Relaxed structures: Ga2SeTe2

In Ga2SeTe2, every Ga atom was replaced by Al or Sb. Each began in the structure of Ga2SeTe2, and the atoms and the lattice relaxed within its symmetry.

Ga2SeTe2 (R-3m), unstable to distortion according to a learned potential, relaxed in LDA (SIESTA):
{"group": "R-3m", "cell": {"a": 3.946, "c": 26.816}, "sites": [["Ga", "6c", 0, 0, 0.105], ["Se", "3b", 0, 0, 0.5], ["Te", "6c", 0, 0, 0.2827]]}

Al2SeTe2 (R-3m), unstable to distortion according to a learned potential, relaxed in LDA (SIESTA):
{"group": "R-3m", "cell": {"a": 3.855, "c": 28.799}, "sites": [["Al", "6c", 0, 0, 0.1076], ["Se", "3b", 0, 0, 0.5], ["Te", "6c", 0, 0, 0.2763]]}

Sb2SeTe2 (R-3m), relaxed in PBE+D3(BJ) (VASP):
{"group": "R-3m", "cell": {"a": 4.188, "c": 29.319}, "sites": [["Sb", "6c", 0, 0, 0.1064], ["Se", "3b", 0, 0, 0.5], ["Te", "6c", 0, 0, 0.2866]]}

Sb2SeTe2 (R-3m), relaxed in LDA (SIESTA):
{"group": "R-3m", "cell": {"a": 4.203, "c": 29.107}, "sites": [["Sb", "6c", 0, 0, 0.1059], ["Se", "3b", 0, 0, 0.5], ["Te", "6c", 0, 0, 0.2873]]}

Sb2SeTe2 (R-3m), held on the lattice of Ga2SeTe2, relaxed in PBE+D3(BJ) (VASP):
{"group": "R-3m", "cell": {"a": 3.97, "c": 26.638}, "sites": [["Sb", "6c", 0, 0, 0.1054], ["Se", "3b", 0, 0, 0.5], ["Te", "6c", 0, 0, 0.2928]]}

Sb2SeTe2 (R-3m), held on the lattice of Ga2SeTe2, relaxed in LDA (SIESTA):
{"group": "R-3m", "cell": {"a": 3.946, "c": 26.808}, "sites": [["Sb", "6c", 0, 0, 0.1048], ["Se", "3b", 0, 0, 0.5], ["Te", "6c", 0, 0, 0.2931]]}
